AlBPSb (Pm)

AlBPSb was built from Ga2PSb (Pmn21; itself made from GaSb by substitution) by replacing 50% of the Ga by Al in an ordered pattern, then replacing Ga by B.

The geometry is from r2SCAN (VASP, 520 eV cutoff) under symmetry constraints. Values from PBEsol (VASP) and the machine-learned potential MACE-MPA-0 follow a separate relaxation.

Computing times, on virtual CPUs of a shared Intel Xeon server
Method | k-points | One run
r2SCAN (VASP) | 9×5×5 | 3.2 min on 1 CPU
PBEsol (VASP) | 9×5×5 | 81 s on 1 CPU
r2SCAN+rVV10 (VASP) | 9×5×5 | 5.2 min on 1 CPU
MS-B86bl (VASP) | 9×5×5 | 5.4 min on 1 CPU
HSE06 (VASP) | 10×6×6 | 14 min on 16 CPUs
MACE-MPA-0 | n/a | under 1 s on 1 CPU
One run is the wall time to compute the 8-atom cell from scratch, at fixed geometry with those k-points, plus any analysis of its bands, orbitals and charges, which differs between methods. HSE06 (VASP) takes its exact exchange from every second k-point along each axis.

The formation energy's elemental references include orthorhombic P. The density of states is a broadened average over interpolated bands, and can be 20% or more from the value at the Fermi level itself.

data_AlBPSb
_symmetry_space_group_name_H-M 'Pm'
_symmetry_Int_Tables_number 6
_cell_length_a 6.2
_cell_length_b 3.722
_cell_length_c 6.698
_cell_angle_alpha 90
_cell_angle_beta 90.67
_cell_angle_gamma 90
loop_
_atom_site_label
_atom_site_fract_x
_atom_site_fract_y
_atom_site_fract_z
P1 0.8512 0.5 0.0989
P2 0.4078 0 0.9596
B1 0.5243 0.5 0.0798
Al1 0.0174 0 0.9405
Al2 0.48 0 0.6183
B2 0.978 0.5 0.3696
Sb1 0.8924 0 0.5528
Sb2 0.3483 0.5 0.3805

Property | r2SCAN | PBEsol | MACE-MPA-0
Formation energy (eV/atom) | −0.014 | 0.055 | 0.003
Volume per atom (Å³) | 19.32 | 19.01 | 19.55
Bulk modulus (GPa) | n/a | n/a | 79
Density of states at E_F (states/eV per atom) | 0.09 | 0.14 | n/a

It has no band gap in r2SCAN. It has none in HSE06 either.

At 0 K, MACE-MPA-0 finds no imaginary vibration in a supercell of 64 atoms.